Relaxed structures: Zr2AlC

In Zr2AlC, every Al atom was replaced by Ti, V or Ta. Each began in the structure of Zr2AlC, and the atoms and the lattice relaxed within its symmetry.

Zr2VC (P63/mmc), held on the lattice of Zr2AlC, spin-polarized, relaxed in PBEsol (VASP):
{"group": "P6_3/mmc", "cell": {"a": 3.291, "c": 14.523}, "sites": [["C", "2a", 0, 0, 0], ["V", "2d", "1/3", "2/3", 0.75], ["Zr", "4f", "1/3", "2/3", 0.0913]]}
